Relaxed structures: MoPt2Si3

One point defect at a time was put into MoPt2Si3: Pt-on-Si antisite (next to 2 Mo, 4 Pt and 2 Si); Mo interstitial. The perfect cell has 24 atoms. Its lattice was held, and the atoms relaxed.

A neutral Pt-on-Si antisite (next to 2 Mo, 4 Pt and 2 Si) in MoPt2Si3 (Pmc21), 24-atom cell, relaxed in r2SCAN:
24
Lattice="3.4905 0 5.4969 -3.4905 0 5.4969 0 -9.2 0" pbc="T T T"
Si 0.027 -3.438 1.856
Mo 0.01 -0.966 2.745
Pt -0.214 -7.241 2.801
Pt 1.745 -4.772 2.795
Si 1.745 -8.423 3.506
Si -1.745 -2.568 3.691
Si 1.745 -2.541 3.79
Si -1.745 -8.779 3.892
Si -0.1 -5.826 4.758
Mo 0.161 -8.328 5.455
Mo 3.329 -8.328 5.455
Pt 1.745 -4.354 5.492
Pt -1.745 -4.191 5.453
Pt -3.464 -1.962 5.485
Pt -0.027 -1.962 5.485
Pt -1.745 -6.73 6.435
Si 1.745 -6.616 6.439
Si 1.745 -0.698 6.46
Si -1.745 -0.379 6.461
Si -0.027 -3.438 7.353
Pt 1.745 -4.824 8.212
Mo -0.01 -0.966 8.242
Pt 0.214 -7.241 8.298
Si 0.1 -5.826 10.255

A neutral Pt-on-Si antisite (next to 2 Mo, 4 Pt and 2 Si) in MoPt2Si3 (Pmc21), 24-atom cell, relaxed in PBEsol:
24
Lattice="3.4891 0 5.4663 -3.4891 0 5.4663 0 -9.1418 0" pbc="T T T"
Si 0.036 -3.431 1.849
Mo 0.015 -0.958 2.729
Pt -0.215 -7.204 2.763
Pt 1.745 -4.794 2.813
Si 1.745 -8.368 3.483
Si -1.745 -2.546 3.671
Si 1.745 -2.524 3.769
Si -1.745 -8.722 3.875
Si -0.097 -5.774 4.713
Mo 0.17 -8.272 5.418
Mo 3.319 -8.272 5.418
Pt -3.453 -1.943 5.449
Pt -0.036 -1.943 5.449
Pt 1.745 -4.292 5.488
Pt -1.745 -4.153 5.457
Pt -1.745 -6.701 6.387
Si 1.745 -6.565 6.393
Si 1.745 -0.7 6.429
Si -1.745 -0.364 6.424
Si -0.036 -3.431 7.315
Pt 0.215 -7.204 8.229
Pt 1.745 -4.809 8.193
Mo -0.015 -0.958 8.196
Si 0.097 -5.774 10.18

A neutral Mo interstitial in MoPt2Si3 (Pmc21), 24-atom cell, relaxed in r2SCAN:
25
Lattice="3.4905 0 5.4969 -3.4905 0 5.4969 0 -9.2 0" pbc="T T T"
Mo 0 -8.272 0.017
Pt 0 -2.061 0.068
Mo 0 -5.372 1.059
Si 0 -3.301 2.132
Pt 0 -7.366 2.787
Mo 0 -0.983 2.78
Si -1.757 -8.686 3.766
Si 1.757 -8.686 3.766
Si -1.782 -2.541 3.803
Si 1.782 -2.541 3.803
Si 0 -5.814 4.524
Mo 0 -8.272 5.488
Pt -1.412 -4.2 5.492
Pt 1.412 -4.2 5.492
Pt 0 -1.823 5.485
Si -1.586 -6.737 6.496
Si 1.586 -6.737 6.496
Si -1.781 -0.604 6.461
Si 1.781 -0.604 6.461
Si 0 -3.303 7.344
Pt 0 -7.383 8.213
Pt -1.52 -4.837 8.312
Pt 1.52 -4.837 8.312
Mo 0 -0.988 8.272
Si 0 -5.755 9.844

A neutral Mo interstitial in MoPt2Si3 (Pmc21), 24-atom cell, relaxed in PBEsol:
25
Lattice="3.4891 0 5.4663 -3.4891 0 5.4663 0 -9.1418 0" pbc="T T T"
Mo 0 -8.217 0.01
Pt 0 -2.038 0.06
Mo 0 -5.353 1.089
Si 0 -3.279 2.119
Pt 0 -7.351 2.751
Mo 0 -0.978 2.768
Si -1.76 -8.634 3.748
Si 1.76 -8.634 3.748
Si -1.783 -2.52 3.786
Si 1.783 -2.52 3.786
Si 0 -5.749 4.441
Mo 0 -8.223 5.444
Pt 0 -1.809 5.449
Pt -1.418 -4.169 5.483
Pt 1.418 -4.169 5.483
Si -1.571 -6.682 6.429
Si 1.571 -6.682 6.429
Si -1.778 -0.592 6.436
Si 1.778 -0.592 6.436
Si 0 -3.278 7.314
Pt 0 -7.338 8.153
Mo 0 -0.979 8.228
Pt -1.515 -4.824 8.281
Pt 1.515 -4.824 8.281
Si 0 -5.732 9.816
